Relaxed structures: Ag2CuSn

In Ag2CuSn, every Sn atom was replaced by Al, In, Sb or Bi. Each began in the structure of Ag2CuSn, and the atoms and the lattice relaxed within its symmetry.

Ag2CuAl (Pmm2), held on the lattice of Ag2CuSn, relaxed in PBE (VASP):
{"group": "Pmm2", "cell": {"a": 4.718, "b": 5.987, "c": 5.074}, "sites": [["Ag", "1b", 0, 0.5, 0.3402], ["Ag", "1c", 0.5, 0, 0.6327], ["Ag", "2g", 0, 0.2509, 0.8378], ["Al", "1a", 0, 0, 0.3069], ["Al", "1d", 0.5, 0.5, 0.7361], ["Cu", "2h", 0.5, 0.2207, 0.1543]]}
